Relaxed structures: LiHg3

Films of LiHg3 with (0001) faces were cut to different thicknesses. Each has the bulk's composition, and bare surfaces. The in-plane lattice was held at the bulk's, and all atoms relaxed.

The (0001) surface of LiHg3 (P63/mmc), 4.7 Å film, relaxed in LDA (Quantum ESPRESSO):
8
Lattice="6.177 0 0 -3.0885 5.3495 0 0 0 15.3585" pbc="T T F"
Hg 0 1.807 6.431
Hg -1.523 4.446 6.431
Hg 1.523 4.446 6.431
Li 3.089 1.783 6.479
Hg 1.565 0.904 8.928
Hg 4.612 0.904 8.928
Hg 3.089 3.542 8.928
Li 0 3.566 8.879

The (0001) surface of LiHg3 (P63/mmc), 7.1 Å film, relaxed in LDA (Quantum ESPRESSO):
12
Lattice="6.177 0 0 -3.0885 5.3495 0 0 0 17.717" pbc="T T F"
Hg 0 1.807 6.368
Hg -1.524 4.446 6.368
Hg 1.524 4.446 6.368
Li 3.089 1.783 6.506
Hg 1.571 0.907 8.858
Hg 4.606 0.907 8.858
Hg 3.089 3.535 8.858
Li 0 3.566 8.858
Li 3.089 1.783 11.211
Hg 0 1.807 11.349
Hg -1.524 4.446 11.349
Hg 1.524 4.446 11.349

The (0001) surface of LiHg3 (P63/mmc), 9.4 Å film, relaxed in LDA (Quantum ESPRESSO):
16
Lattice="6.177 0 0 -3.0885 5.3495 0 0 0 20.0755" pbc="T T F"
Hg 0 1.803 6.472
Li 3.089 1.783 6.529
Hg -1.527 4.448 6.472
Hg 1.527 4.448 6.472
Hg 1.589 0.917 8.856
Hg 4.588 0.917 8.856
Hg 3.089 3.515 8.856
Li 0 3.566 8.861
Hg 0 1.834 11.22
Li 3.089 1.783 11.215
Hg -1.5 4.432 11.22
Hg 1.5 4.432 11.22
Li 0 3.566 13.546
Hg 1.561 0.901 13.604
Hg 4.616 0.901 13.604
Hg 3.089 3.547 13.604
